Sn3Ge3P8 (R-3m)

Sn3Ge3P8 was derived from Hf3Ge3N8 (R-3m; itself made from Ge3N4 by substitution) by replacing Hf by Sn, then replacing N by P.

Method
The geometry is from PBE (420 eV cutoff) under symmetry constraints. Values from the machine-learned potential MACE-MPA-0 follow a separate relaxation.

Computing times, on virtual CPUs of a shared Intel Xeon (Granite Rapids) server
Method | k-points | One run
PBE | 6×6×6 | 2.5 min on 1 CPU
MACE-MPA-0 | n/a | under 1 s on 1 CPU
One run is the wall time to compute the 14-atom cell from scratch, at fixed geometry with those k-points, plus any analysis of its bands, orbitals and charges, which differs between methods.

A machine-learned potential finds that this structure, once disturbed, distorts and gains at least 24 meV per atom. The density of states is a broadened average over interpolated bands, and can be 20% or more from the value at the Fermi level itself. The formation energy's elemental references include orthorhombic P.

Structure
The crystal is trigonal (R-3m). Its primitive cell in fractional coordinates:
a, b, c = 7.56, 7.56, 7.56 Å; α, β, γ = 60.75°, 60.75°, 60.75°
P 0.2459 0.2459 0.2459
P 0.7639 0.2312 0.7639
P 0.2312 0.7639 0.7639
P 0.7639 0.7639 0.2312
P 0.7688 0.2361 0.2361
P 0.2361 0.2361 0.7688
P 0.7541 0.7541 0.7541
P 0.2361 0.7688 0.2361
Ge 0 0 0
Ge 0.6239 0.6239 0.6239
Ge 0.3761 0.3761 0.3761
Sn 0.5 0 0
Sn 0 0 0.5
Sn 0 0.5 0

Stability
At 0 K, MACE-MPA-0 finds it unstable, with imaginary vibration at the zone centre (down to 26i cm⁻¹). In PBE it is unstable against its elements.

Properties
Property | PBE | MACE-MPA-0
Formation energy (eV/atom) | 0.227 | 0.200
Volume per atom (Å³) | 22.19 | 22.01
Bulk modulus (GPa) | 66 | 69
Density of states within 0.4 eV of E_F (states/eV per atom) | 0.49 | n/a
Shear modulus (GPa) | 11 | 17
Debye temperature from elasticity (K) | 189 | 234

It has no band gap in PBE, and the states at the Fermi level are mainly P p.